KLi3H8N4 (I-4)

KLi3H8N4 was built from NaLi3H8N4 (I-4) by replacing Na by K.

How was it computed?
The geometry is from PBEsol (VASP, 520 eV cutoff) under symmetry constraints. Single-point runs followed with the hybrid HSE06@PBE (GPAW) and LDA (GPAW). Values from the machine-learned potential PET-OMAD-S follow a separate relaxation.

Computing times, on virtual CPUs of a shared server
Method | k-points | One run
PBEsol (VASP) | 5×5×5 | not given
LDA (GPAW) | 5×5×5 | 3.4 min on 2 CPUs
HSE06@PBE (GPAW) | 3×3×3 | 2.7 min on 2 CPUs
PET-OMAD-S | n/a | under 1 s on 1 CPU
One run is the wall time to compute the 16-atom cell from scratch, at fixed geometry with those k-points, plus any analysis of its bands, orbitals and charges, which differs between methods.

Where are the atoms?
The crystal is tetragonal (I-4). Its primitive cell in extended XYZ format, in Å:
16
Lattice="5.0084 0 0 0 5.0084 0 2.5042 2.5042 6.6023" pbc="T T T"
H 3.379 2.164 1.205
H 4.668 4.133 5.397
H 5.348 5.883 5.397
H 1.629 2.844 1.205
H 4.562 1.324 1.894
H 3.829 2.951 4.708
H 6.188 2.058 4.708
H 5.455 3.684 1.894
Li 0 0 0
Li 2.504 5.008 0.22
Li 2.504 5.008 6.383
N 3.858 1.253 1.142
N 3.757 3.655 5.46
N 6.26 6.362 5.46
N 1.151 3.756 1.142
K 2.504 5.008 3.301

What does the calculation predict?
Property | Method and value
Band gap (eV) | PBEsol gives 2.24, HSE06@PBE gives 3.67, LDA gives 2.06
Formation energy (eV/atom) | PBEsol gives −0.531, PET-OMAD-S gives −0.529
Volume per atom (Å³) | PBEsol gives 10.35, PET-OMAD-S gives 10.36
Bulk modulus (GPa) | PET-OMAD-S gives 18
Harmonic-mean electron mass (m_e) | PBEsol gives 0.558

In PBEsol the gap is indirect; the valence edge is mainly N p; the conduction edge is mainly N s and N p.

What is known of its stability?
At 0 K, PET-OMAD-S finds no imaginary vibration in a supercell of 64 atoms.